Relaxed structures: ZnF2

Films of ZnF2 with (110) faces were cut to different thicknesses. Each has the bulk's composition, and bare surfaces. The in-plane lattice was held at the bulk's, and all atoms relaxed.

The (110) surface of ZnF2 (P42/mnm), 6.8 Å film, relaxed in r2SCAN (VASP):
12
Lattice="3.1382 0 0 0 6.6575 0 0 0 19.049" pbc="T T F"
F 0 0 6.414
Zn 1.569 0 7.53
F 1.569 2.086 7.783
F 1.569 4.572 7.783
Zn 0 3.329 8.101
F 0 0 9.001
F 0 3.329 10.048
Zn 0 0 10.948
F 1.569 1.243 11.266
F 1.569 5.415 11.266
Zn 1.569 3.329 11.519
F 0 3.329 12.635

The (110) surface of ZnF2 (P42/mnm), 6.8 Å film, relaxed in PBE (GPAW):
12
Lattice="3.1717 0 0 0 6.7853 0 0 0 19.049" pbc="T T F"
F 0 0 6.37
Zn 1.586 0 7.499
F 1.586 2.136 7.744
F 1.586 4.649 7.744
Zn 0 3.393 8.085
F 0 0 8.99
F 0 3.393 10.059
Zn 0 0 10.964
F 1.586 1.257 11.305
F 1.586 5.529 11.305
Zn 1.586 3.393 11.55
F 0 3.393 12.679

The (110) surface of ZnF2 (P42/mnm), 6.8 Å film, relaxed in PBEsol+D3 (SIESTA):
12
Lattice="3.172 0 0 0 6.5888 0 0 0 19.049" pbc="T T F"
F 0 0 6.411
Zn 1.586 0 7.524
F 1.586 2.063 7.818
F 1.586 4.526 7.818
Zn 0 3.294 8.144
F 0 0 8.971
F 0 3.294 10.078
Zn 0 0 10.905
F 1.586 1.231 11.232
F 1.586 5.358 11.232
Zn 1.586 3.294 11.525
F 0 3.294 12.638

The (110) surface of ZnF2 (P42/mnm), 10.2 Å film, relaxed in r2SCAN (VASP):
18
Lattice="3.1382 0 0 0 6.6575 0 0 0 22.4417" pbc="T T F"
F 0 0 6.618
F 1.569 2.096 7.747
F 1.569 4.562 7.747
Zn 1.569 0 7.757
Zn 0 3.329 7.95
F 0 0 9.2
F 0 3.329 9.918
Zn 0 0 11.221
F 1.569 1.33 11.221
Zn 1.569 3.329 11.221
F 1.569 5.327 11.221
F 0 3.329 12.524
F 0 0 13.242
Zn 0 3.329 14.492
Zn 1.569 0 14.684
F 1.569 2.096 14.695
F 1.569 4.562 14.695
F 0 0 15.824

The (110) surface of ZnF2 (P42/mnm), 10.2 Å film, relaxed in PBE (GPAW):
18
Lattice="3.1717 0 0 0 6.7853 0 0 0 22.4417" pbc="T T F"
F 0 0 6.548
Zn 1.586 0 7.697
F 1.586 2.146 7.666
F 1.586 4.639 7.666
Zn 0 3.393 7.891
F 0 0 9.163
F 0 3.393 9.895
Zn 0 0 11.221
F 1.586 1.354 11.221
Zn 1.586 3.393 11.221
F 1.586 5.431 11.221
F 0 3.393 12.547
F 0 0 13.279
Zn 0 3.393 14.551
Zn 1.586 0 14.745
F 1.586 2.146 14.776
F 1.586 4.639 14.776
F 0 0 15.894

The (110) surface of ZnF2 (P42/mnm), 10.2 Å film, relaxed in PBEsol+D3 (SIESTA):
18
Lattice="3.172 0 0 0 6.5888 0 0 0 22.4417" pbc="T T F"
F 0 0 6.663
Zn 1.586 0 7.803
F 1.586 2.075 7.77
F 1.586 4.514 7.77
Zn 0 3.294 7.966
F 0 0 9.219
F 0 3.294 9.932
Zn 0 0 11.221
F 1.586 1.31 11.221
Zn 1.586 3.294 11.221
F 1.586 5.278 11.221
F 0 3.294 12.509
F 0 0 13.223
Zn 0 3.294 14.476
Zn 1.586 0 14.639
F 1.586 2.075 14.672
F 1.586 4.514 14.672
F 0 0 15.778

The (110) surface of ZnF2 (P42/mnm), 13.6 Å film, relaxed in r2SCAN (VASP):
24
Lattice="3.1382 0 0 0 6.6575 0 0 0 25.8344" pbc="T T F"
F 0 0 6.563
Zn 1.569 0 7.694
F 1.569 2.093 7.81
F 1.569 4.564 7.81
Zn 0 3.329 8.063
F 0 0 9.144
F 0 3.329 10.028
Zn 0 0 11.129
F 1.569 1.32 11.228
F 1.569 5.338 11.228
Zn 1.569 3.329 11.374
F 0 3.329 12.654
F 0 0 13.181
Zn 1.569 0 14.46
F 1.569 2.009 14.606
F 1.569 4.648 14.606
Zn 0 3.329 14.705
F 0 0 15.807
F 0 3.329 16.69
Zn 0 0 17.771
F 1.569 1.235 18.024
F 1.569 5.422 18.024
Zn 1.569 3.329 18.14
F 0 3.329 19.271

The (110) surface of ZnF2 (P42/mnm), 13.6 Å film, relaxed in PBE (GPAW):
24
Lattice="3.1717 0 0 0 6.7853 0 0 0 25.8344" pbc="T T F"
F 0 0 6.459
Zn 1.586 0 7.599
F 1.586 2.144 7.708
F 1.586 4.642 7.708
Zn 0 3.393 7.981
F 0 0 9.068
F 0 3.393 9.979
Zn 0 0 11.088
F 1.586 1.338 11.19
F 1.586 5.447 11.19
Zn 1.586 3.393 11.347
F 0 3.393 12.641
F 0 0 13.193
Zn 1.586 0 14.488
F 1.586 2.054 14.645
F 1.586 4.731 14.645
Zn 0 3.393 14.747
F 0 0 15.856
F 0 3.393 16.766
Zn 0 0 17.853
F 1.586 1.249 18.127
F 1.586 5.536 18.127
Zn 1.586 3.393 18.235
F 0 3.393 19.376

The (110) surface of ZnF2 (P42/mnm), 13.6 Å film, relaxed in PBEsol+D3 (SIESTA):
24
Lattice="3.172 0 0 0 6.5888 0 0 0 25.8344" pbc="T T F"
F 0 0 6.599
Zn 1.586 0 7.726
F 1.586 2.072 7.879
F 1.586 4.517 7.879
Zn 0 3.294 8.141
F 0 0 9.15
F 0 3.294 10.098
Zn 0 0 11.117
F 1.586 1.3 11.233
F 1.586 5.289 11.233
Zn 1.586 3.294 11.428
F 0 3.294 12.681
F 0 0 13.153
Zn 1.586 0 14.406
F 1.586 1.994 14.602
F 1.586 4.595 14.602
Zn 0 3.294 14.718
F 0 0 15.736
F 0 3.294 16.684
Zn 0 0 17.694
F 1.586 1.223 17.956
F 1.586 5.366 17.956
Zn 1.586 3.294 18.108
F 0 3.294 19.236
